Relaxed structures: AuGa2

A uniaxial stress strained AuGa2 along [001]. Positive strain is tensile. The atoms and the rest of the lattice relaxed, so that the only stress is the imposed one.

AuGa2 (Fm-3m), -2.4% uniaxial strain along [001], relaxed in PBEsol (our DFT code):
{"group": "I4/mmm", "cell": {"a": 4.349, "c": 5.94}, "sites": [["Au", "2a", 0, 0, 0], ["Ga", "4d", 0, 0.5, 0.25]]}

AuGa2 (Fm-3m), -2.4% uniaxial strain along [001], relaxed in WC (GPAW):
{"group": "I4/mmm", "cell": {"a": 4.367, "c": 5.966}, "sites": [["Au", "2a", 0, 0, 0], ["Ga", "4d", 0, 0.5, 0.25]]}

AuGa2 (Fm-3m), -2.4% uniaxial strain along [001], relaxed in r2SCAN (our DFT code):
{"group": "I4/mmm", "cell": {"a": 4.359, "c": 5.955}, "sites": [["Au", "2a", 0, 0, 0], ["Ga", "4d", 0, 0.5, 0.25]]}

AuGa2 (Fm-3m), -1.2% uniaxial strain along [001], relaxed in PBEsol (our DFT code):
{"group": "I4/mmm", "cell": {"a": 4.327, "c": 6.013}, "sites": [["Au", "2a", 0, 0, 0], ["Ga", "4d", 0, 0.5, 0.25]]}

AuGa2 (Fm-3m), -1.2% uniaxial strain along [001], relaxed in WC (GPAW):
{"group": "I4/mmm", "cell": {"a": 4.344, "c": 6.039}, "sites": [["Au", "2a", 0, 0, 0], ["Ga", "4d", 0, 0.5, 0.25]]}

AuGa2 (Fm-3m), -1.2% uniaxial strain along [001], relaxed in r2SCAN (our DFT code):
{"group": "I4/mmm", "cell": {"a": 4.338, "c": 6.028}, "sites": [["Au", "2a", 0, 0, 0], ["Ga", "4d", 0, 0.5, 0.25]]}

AuGa2 (Fm-3m), +1.2% uniaxial strain along [001], relaxed in PBEsol (our DFT code):
{"group": "I4/mmm", "cell": {"a": 4.279, "c": 6.159}, "sites": [["Au", "2a", 0, 0, 0], ["Ga", "4d", 0, 0.5, 0.25]]}

AuGa2 (Fm-3m), +1.2% uniaxial strain along [001], relaxed in WC (GPAW):
{"group": "I4/mmm", "cell": {"a": 4.3, "c": 6.186}, "sites": [["Au", "2a", 0, 0, 0], ["Ga", "4d", 0, 0.5, 0.25]]}

AuGa2 (Fm-3m), +1.2% uniaxial strain along [001], relaxed in r2SCAN (our DFT code):
{"group": "I4/mmm", "cell": {"a": 4.29, "c": 6.174}, "sites": [["Au", "2a", 0, 0, 0], ["Ga", "4d", 0, 0.5, 0.25]]}

AuGa2 (Fm-3m), +2.4% uniaxial strain along [001], relaxed in PBEsol (our DFT code):
{"group": "I4/mmm", "cell": {"a": 4.255, "c": 6.232}, "sites": [["Au", "2a", 0, 0, 0], ["Ga", "4d", 0, 0.5, 0.25]]}

AuGa2 (Fm-3m), +2.4% uniaxial strain along [001], relaxed in WC (GPAW):
{"group": "I4/mmm", "cell": {"a": 4.277, "c": 6.259}, "sites": [["Au", "2a", 0, 0, 0], ["Ga", "4d", 0, 0.5, 0.25]]}

AuGa2 (Fm-3m), +2.4% uniaxial strain along [001], relaxed in r2SCAN (our DFT code):
{"group": "I4/mmm", "cell": {"a": 4.266, "c": 6.248}, "sites": [["Au", "2a", 0, 0, 0], ["Ga", "4d", 0, 0.5, 0.25]]}

AuGa2 (Fm-3m), +2.4% uniaxial strain along [001], other dimensions held, relaxed in PBEsol (our DFT code):
{"group": "I4/mmm", "cell": {"a": 4.303, "c": 6.232}, "sites": [["Au", "2a", 0, 0, 0], ["Ga", "4d", 0, 0.5, 0.25]]}

AuGa2 (Fm-3m), +2.4% uniaxial strain along [001], other dimensions held, relaxed in WC (GPAW):
{"group": "I4/mmm", "cell": {"a": 4.322, "c": 6.259}, "sites": [["Au", "2a", 0, 0, 0], ["Ga", "4d", 0, 0.5, 0.25]]}

AuGa2 (Fm-3m), +2.4% uniaxial strain along [001], other dimensions held, relaxed in r2SCAN (our DFT code):
{"group": "I4/mmm", "cell": {"a": 4.314, "c": 6.248}, "sites": [["Au", "2a", 0, 0, 0], ["Ga", "4d", 0, 0.5, 0.25]]}
